In4AlN4Sb (Imm2)

This crystal was modelled from In4AlAs4Sb (Imm2; itself made from InAs by substitution) by replacing As by N.

Structure relaxed by PBEsol in the program VASP. Relaxed separately: the machine-learned potential SevenNet-l3i5 and GAM (VASP).

Computing times, on virtual CPUs of a shared Intel Xeon server
Method | k-points | One run
PBEsol (VASP) | 8×8×8 | 4.3 min on 2 CPUs
GAM (VASP) | 8×8×8 | 2.6 min on 6 CPUs
HSE06 (VASP) | 4×4×4 | 18 min on 16 CPUs
SevenNet-l3i5 | n/a | 1 s on 1 CPU
One run is the wall time to compute the 10-atom cell from scratch, at fixed geometry with those k-points, plus any analysis of its bands, orbitals and charges, which differs between methods.

An atom moved by 1.0 Å as the cell relaxed, so its bonds may not be those that it was built with. The cell's proportions changed by 29% as it relaxed. A machine-learned potential finds that this structure, once disturbed, distorts and gains at least 11 meV per atom. GAM is a nonseparable gradient functional of the Minnesota family, made for molecules, including those with transition metals. The density of states is a broadened average over interpolated bands, and can be 20% or more from the value at the Fermi level itself.

Formation energy (eV/atom): PBEsol gives −0.160, SevenNet-l3i5 gives −0.086, GAM gives 0.255
Volume per atom (Å³): PBEsol gives 17.37, SevenNet-l3i5 gives 17.70, GAM gives 19.75
Density of states at E_F (states/eV per atom): PBEsol gives 0.25, GAM gives 0.13

It has no band gap in PBEsol, and the states at the Fermi level are mainly In p and N p.

At 0 K, SevenNet-l3i5 finds it unstable against strain.

data_In4AlN4Sb
_symmetry_space_group_name_H-M 'Imm2'
_symmetry_Int_Tables_number 44
_cell_length_a 3.368
_cell_length_b 3.37
_cell_length_c 30.61
_cell_angle_alpha 90
_cell_angle_beta 90
_cell_angle_gamma 90
loop_
_atom_site_label
_atom_site_fract_x
_atom_site_fract_y
_atom_site_fract_z
Al1 0.5 0 0.3321
N1 0 0 0.6284
N2 0 0 0.2146
N3 0 0 0.8013
N4 0 0 0.3633
In1 0 0.5 0.0836
In2 0.5 0 0.1713
In3 0 0.5 0.2573
In4 0 0.5 0.4076
Sb1 0 0 0.9905